Relaxed structures: ZnSnO3

A uniaxial stress strained ZnSnO3 along [0001]. Positive strain is tensile. The atoms and the rest of the lattice relaxed, so that the only stress is the imposed one.

ZnSnO3 (R3c), -0.75% uniaxial strain along [0001], relaxed in PBE (VASP):
{"group": "R3c", "cell": {"a": 5.36, "c": 14.118}, "sites": [["O", "18b", 0.036, 0.3582, 0.571], ["Sn", "6a", 0, 0, 0.0022], ["Zn", "6a", 0, 0, 0.2835]]}

ZnSnO3 (R3c), +0.75% uniaxial strain along [0001], relaxed in PBE (VASP):
{"group": "R3c", "cell": {"a": 5.34, "c": 14.331}, "sites": [["O", "18b", 0.0114, 0.3087, 0.0958], ["Sn", "6a", 0, 0, 0.4984], ["Zn", "6a", 0, 0, 0.2157]]}

ZnSnO3 (R3c), +1.5% uniaxial strain along [0001], relaxed in PBE (VASP):
{"group": "R3c", "cell": {"a": 5.33, "c": 14.438}, "sites": [["O", "18b", 0.036, 0.3578, 0.5709], ["Sn", "6a", 0, 0, 0.0013], ["Zn", "6a", 0, 0, 0.2847]]}

ZnSnO3 (R3c), +1.5% uniaxial strain along [0001], other dimensions held, relaxed in PBE (VASP):
{"group": "R3c", "cell": {"a": 5.35, "c": 14.438}, "sites": [["O", "18b", 0.0118, 0.3091, 0.0957], ["Sn", "6a", 0, 0, 0.4987], ["Zn", "6a", 0, 0, 0.2157]]}
